Computed properties of Mg5S2Se2Te (I-4m2)

Mg5S2Se2Te was built from Zn5S2Se2Te (I-4m2; itself made from Zn5Se4Te by substitution) by replacing Zn by Mg.

PBE: plane-wave DFT (VASP), gave the structure
mBJ: DFT with a model potential (VASP), at the PBE geometry
PET-OMAD-S+D3(BJ): machine-learned potential, relaxed for itself

Computing times, on virtual CPUs of a shared server
Method | k-points | One run
PBE (VASP) | 6×6×6 | 2.9 min on 1 CPU
mBJ (VASP) | 6×6×6 | 4.5 min on 1 CPU
PET-OMAD-S+D3(BJ) | n/a | under 1 s on 1 CPU
One run is the wall time to compute the 10-atom cell from scratch, at fixed geometry with those k-points, plus any analysis of its bands, orbitals and charges, which differs between methods.

Spin-orbit coupling is left out of the properties listed below, though the crystal holds Te. The formation energy's elemental references include the S8 molecule.

The crystal is tetragonal (I-4m2). Its primitive cell in extended XYZ format, in Å:
10
Lattice="0 -4.2473 0 -4.2473 0 0 2.1237 -2.1237 -14.7374" pbc="T T T"
S -2.124 -4.247 -13.436
S -2.124 -4.247 -1.302
Mg 0 -4.247 -5.6
Mg -2.124 -2.124 -9.137
Mg 0 -4.247 -12.124
Mg 0 0 0
Mg -2.124 -2.124 -2.614
Se 0 -2.124 -10.636
Se 0 -2.124 -4.101
Te -2.124 -4.247 -7.369

At 0 K, PET-OMAD-S+D3(BJ) finds no imaginary vibration in a supercell of 40 atoms.

Property | PBE | mBJ | PET-OMAD-S+D3(BJ)
Band gap (eV) | 1.83 | 3.03 | n/a
Formation energy (eV/atom) | −1.223 | n/a | −1.203
Volume per atom (Å³) | 26.59 | n/a | 25.03
Bulk modulus (GPa) | n/a | n/a | 50
Harmonic-mean electron mass (m_e) | 0.213 | 0.296 | n/a
Harmonic-mean hole mass (m_e) | 0.68 | 0.78 | n/a

In PBE the gap is indirect; the valence edge is mainly Te p; the conduction edge is mainly Mg s, Se s and S s.